Relaxed structures: PdCrO2

A uniaxial stress strained PdCrO2 along [010]. Positive strain is tensile. Indices refer to the conventional cell of the ordered crystal (C2/m). The atoms and the rest of the lattice relaxed, so that the only stress is the imposed one.

PdCrO2 (C2/m), -3% uniaxial strain along [010], spin-polarized, relaxed in LDA:
{"group": "C2/m", "cell": {"a": 4.775, "b": 2.802, "c": 6.275, "beta": 104.02}, "sites": [["Cr", "2d", 0, 0.5, 0.5], ["O", "4i", 0.106, 0, 0.3257], ["Pd", "2a", 0, 0, 0]]}

PdCrO2 (C2/m), -1.5% uniaxial strain along [010], spin-polarized, relaxed in LDA:
{"group": "C2/m", "cell": {"a": 4.755, "b": 2.845, "c": 6.25, "beta": 103.84}, "sites": [["Cr", "2d", 0, 0.5, 0.5], ["O", "4i", 0.1048, 0, 0.3265], ["Pd", "2a", 0, 0, 0]]}

PdCrO2 (C2/m), +1.5% uniaxial strain along [010], spin-polarized, relaxed in LDA:
{"group": "C2/m", "cell": {"a": 4.715, "b": 2.931, "c": 6.203, "beta": 103.53}, "sites": [["Cr", "2d", 0, 0.5, 0.5], ["O", "4i", 0.1022, 0, 0.3282], ["Pd", "2a", 0, 0, 0]]}

PdCrO2 (C2/m), +3% uniaxial strain along [010], spin-polarized, relaxed in LDA:
{"group": "C2/m", "cell": {"a": 4.694, "b": 2.975, "c": 6.181, "beta": 103.4}, "sites": [["Cr", "2d", 0, 0.5, 0.5], ["O", "4i", 0.1009, 0, 0.329], ["Pd", "2a", 0, 0, 0]]}

PdCrO2 (C2/m), +3% uniaxial strain along [010], other dimensions held, spin-polarized, relaxed in LDA:
{"group": "C2/m", "cell": {"a": 4.735, "b": 2.975, "c": 6.226, "beta": 103.68}, "sites": [["Cr", "2d", 0, 0.5, 0.5], ["O", "4i", 0.1015, 0, 0.3294], ["Pd", "2a", 0, 0, 0]]}
